Crystal record: La5SiTe4 (I4/m)

The starting structure is a calculated one from the Alexandria database (agm006087573).

How was it computed?
r2SCAN: meta-GGA DFT (our DFT code), gave the structure
HSE06: hybrid DFT (our DFT code), at the r2SCAN geometry
PBEsol: plane-wave DFT (our DFT code), relaxed for itself
MACE-MPA-0: machine-learned potential, relaxed for itself

Computing times, on virtual CPUs of a shared AMD EPYC server
Method | k-points | One run
r2SCAN (our DFT code) | 6×6×6 | 2 min on 1 CPU
r2SCAN (VASP) | 6×6×6 | not given
PBEsol (our DFT code) | 6×6×6 | 76 s on 1 CPU
TM (VASP) | 6×6×6 | not given
r2SCAN+SOC (our DFT code) | 6×6×6 | 2.4 min on 2 CPUs
HSE06 (our DFT code) | 6×6×6 | 66 s on 12 CPUs
MACE-MPA-0 | n/a | under 1 s on 1 CPU
One run is the wall time to compute the 10-atom cell from scratch, at fixed geometry with those k-points, plus any analysis of its bands, orbitals and charges, which differs between methods.

HSE06 tends to make a metal's bands too wide and its moments too large, so a GGA is often nearer to measurement. The density of states is a broadened average over interpolated bands, and can be 20% or more from the value at the Fermi level itself.

What does the calculation predict?
Property | r2SCAN | HSE06 | PBEsol | MACE-MPA-0
Formation energy (eV/atom) | −1.689 | n/a | −1.453 | −1.482
Volume per atom (Å³) | 33.66 | n/a | 32.01 | 33.42
Bulk modulus (GPa) | n/a | n/a | n/a | 52
Density of states at E_F (states/eV per atom) | 0.56 | 0.46 | 0.56 | n/a
Highest phonon at Γ (cm⁻¹) | n/a | n/a | 249 | 212

It has no band gap in r2SCAN, and the states at the Fermi level are mainly La d. It has none in HSE06 either. WC in the program GPAW has no result, as it didn't converge within the allowed steps.

What is known of its stability?
At 0 K, PBEsol finds no imaginary vibration at the zone centre.

Where are the atoms?
The crystal is tetragonal (I4/m). Its primitive cell in POSCAR format:
La5SiTe4
1.0
-5.1092 -5.1092 -3.2238
5.1092 5.1092 -3.2238
5.1092 -5.1092 3.2238
Si Te La
1 4 5
Direct
0.5 0.5 0
0.906 0.6964 0.6024
0.094 0.3036 0.3976
0.6964 0.094 0.7904
0.3036 0.906 0.2096
0 0 0
0.7795 0.4046 0.1841
0.2205 0.5954 0.8159
0.4046 0.2205 0.625
0.5954 0.7795 0.375